Triclinic Na3LiFe4S8 from first principles

Na3LiFe4S8 was modelled from NaGaO2 (Pna21) by replacing 25% of the Na by Li in an ordered pattern, then replacing Ga by Fe, then replacing O by S.

The DFT code relaxed the cell in PBE, with the DFT code's soft PAW datasets, plane waves to 420 eV, Gaussian smearing of 0.02 eV. That geometry also served for the hybrid HSE06.

Computing times, on virtual CPUs of a shared Intel Xeon (Granite Rapids) server
Method | k-points | One run
PBE | 4×3×4 | 85 s on 8 CPUs
HSE06 | 2×2×2 | 12 min on 2 CPUs
One run is the wall time to compute the 16-atom cell from scratch, at fixed geometry with those k-points, plus any analysis of its bands, orbitals and charges, which differs between methods.

The formation energy's elemental references include the S8 molecule. The spins were started antiparallel, and another order may lie lower.

The crystal is triclinic (P1). Its primitive cell in POSCAR format:
Na3LiFe4S8
1.0
6.6413 0.022 0.0045
0.028 8.3895 0.0035
0.0043 0.0026 6.4001
S Li Na Fe
8 1 3 4
Direct
0.4211 0.5797 0.1575
0.5381 0.413 0.6576
0.0271 0.0934 0.6564
0.9801 0.8981 0.1505
0.8937 0.3514 0.079
0.3904 0.1586 0.0735
0.6187 0.8327 0.5697
0.1198 0.6736 0.625
0.082 0.6191 0.0087
0.4191 0.1185 0.5111
0.9298 0.3959 0.5119
0.5828 0.8643 0.0124
0.0666 0.1271 0.9959
0.9387 0.8738 0.4939
0.4253 0.6262 0.4982
0.5666 0.3748 0.9967

Na has 4 S at 2.75 to 2.85 Å; Li has 4 S at 2.47 to 2.62 Å; Fe has 4 S at 2.19 to 2.26 Å.

Property | PBE | HSE06
Band gap (eV) | 0.57 | 2.52
Formation energy (eV/atom) | −0.719 | n/a
Volume per atom (Å³) | 22.29 | n/a

In PBE the gap is direct; the valence edge is mainly S p and Fe d; the conduction edge is mainly Fe d.